Relaxed structures: RuCo2NiSi8

A uniaxial stress strained RuCo2NiSi8 along [001]. Positive strain is tensile. Indices refer to the conventional cell of the ordered crystal (Cm). The atoms and the rest of the lattice relaxed, so that the only stress is the imposed one.

RuCo2NiSi8 (Cm), unstable to distortion according to a learned potential, relaxed in PBEsol (GPAW):
{"group": "Cm", "cell": {"a": 12.747, "b": 3.791, "c": 6.663, "beta": 99.44}, "sites": [["Co", "2a", 0.0003, 0, 0.9971], ["Co", "2a", 0.2525, 0, 0.7593], ["Ni", "2a", 0.2471, 0.5, 0.2483], ["Ru", "2a", 0.4999, 0, 0.4949], ["Si", "2a", 0.062, 0.5, 0.1727], ["Si", "2a", 0.0695, 0, 0.7014], ["Si", "2a", 0.1853, 0, 0.0606], ["Si", "2a", 0.1931, 0.5, 0.5716], ["Si", "2a", 0.3071, 0, 0.443], ["Si", "2a", 0.3151, 0.5, 0.9372], ["Si", "2a", 0.4319, 0.5, 0.2942], ["Si", "2a", 0.4363, 0, 0.8196]]}

RuCo2NiSi8 (Cm), -1% uniaxial strain along [001], relaxed in PBEsol (GPAW):
{"group": "Cm", "cell": {"a": 12.788, "b": 3.81, "c": 6.595, "beta": 99.73}, "sites": [["Co", "2a", 0.2476, 0.5, 0.241], ["Co", "2a", 0.4996, 0.5, 0.0026], ["Ni", "2a", 0.2527, 0, 0.7522], ["Ru", "2a", 0.0004, 0.5, 0.5045], ["Si", "2a", 0.0644, 0.5, 0.1791], ["Si", "2a", 0.0683, 0, 0.7043], ["Si", "2a", 0.1846, 0, 0.064], ["Si", "2a", 0.1928, 0.5, 0.5581], ["Si", "2a", 0.3074, 0, 0.4284], ["Si", "2a", 0.3149, 0.5, 0.9386], ["Si", "2a", 0.4302, 0.5, 0.2998], ["Si", "2a", 0.4373, 0, 0.8275]]}

RuCo2NiSi8 (Cm), +1% uniaxial strain along [001], relaxed in PBEsol (GPAW):
{"group": "Cm", "cell": {"a": 12.711, "b": 3.773, "c": 6.728, "beta": 99.22}, "sites": [["Co", "2a", 0.0002, 0, 0.9968], ["Co", "2a", 0.2525, 0, 0.7597], ["Ni", "2a", 0.247, 0.5, 0.2487], ["Ru", "2a", 0, 0.5, 0.4945], ["Si", "2a", 0.0614, 0.5, 0.173], ["Si", "2a", 0.069, 0, 0.7026], ["Si", "2a", 0.1854, 0, 0.0597], ["Si", "2a", 0.1934, 0.5, 0.5715], ["Si", "2a", 0.307, 0, 0.4442], ["Si", "2a", 0.3147, 0.5, 0.9381], ["Si", "2a", 0.4324, 0.5, 0.2926], ["Si", "2a", 0.4368, 0, 0.8185]]}

RuCo2NiSi8 (Cm), +2% uniaxial strain along [001], relaxed in PBEsol (GPAW):
{"group": "Cm", "cell": {"a": 12.682, "b": 3.751, "c": 6.794, "beta": 98.94}, "sites": [["Co", "2a", 0.0001, 0, 0.9963], ["Co", "2a", 0.2526, 0, 0.7603], ["Ni", "2a", 0.2469, 0.5, 0.2494], ["Ru", "2a", 0.0002, 0.5, 0.4937], ["Si", "2a", 0.0609, 0.5, 0.1732], ["Si", "2a", 0.0688, 0, 0.7038], ["Si", "2a", 0.1855, 0, 0.0589], ["Si", "2a", 0.1938, 0.5, 0.5716], ["Si", "2a", 0.307, 0, 0.4456], ["Si", "2a", 0.3146, 0.5, 0.9394], ["Si", "2a", 0.4325, 0.5, 0.2907], ["Si", "2a", 0.4372, 0, 0.8172]]}

RuCo2NiSi8 (Cm), +2% uniaxial strain along [001], other dimensions held, relaxed in PBEsol (GPAW):
{"group": "Cm", "cell": {"a": 12.756, "b": 3.792, "c": 6.794, "beta": 99.66}, "sites": [["Co", "2a", 0.0002, 0, 0.9961], ["Co", "2a", 0.2523, 0, 0.7605], ["Ni", "2a", 0.2472, 0.5, 0.2494], ["Ru", "2a", 0, 0.5, 0.4937], ["Si", "2a", 0.061, 0.5, 0.1732], ["Si", "2a", 0.0683, 0, 0.7029], ["Si", "2a", 0.1857, 0, 0.0595], ["Si", "2a", 0.1937, 0.5, 0.5715], ["Si", "2a", 0.3067, 0, 0.446], ["Si", "2a", 0.3144, 0.5, 0.9388], ["Si", "2a", 0.4331, 0.5, 0.2912], ["Si", "2a", 0.4372, 0, 0.8172]]}
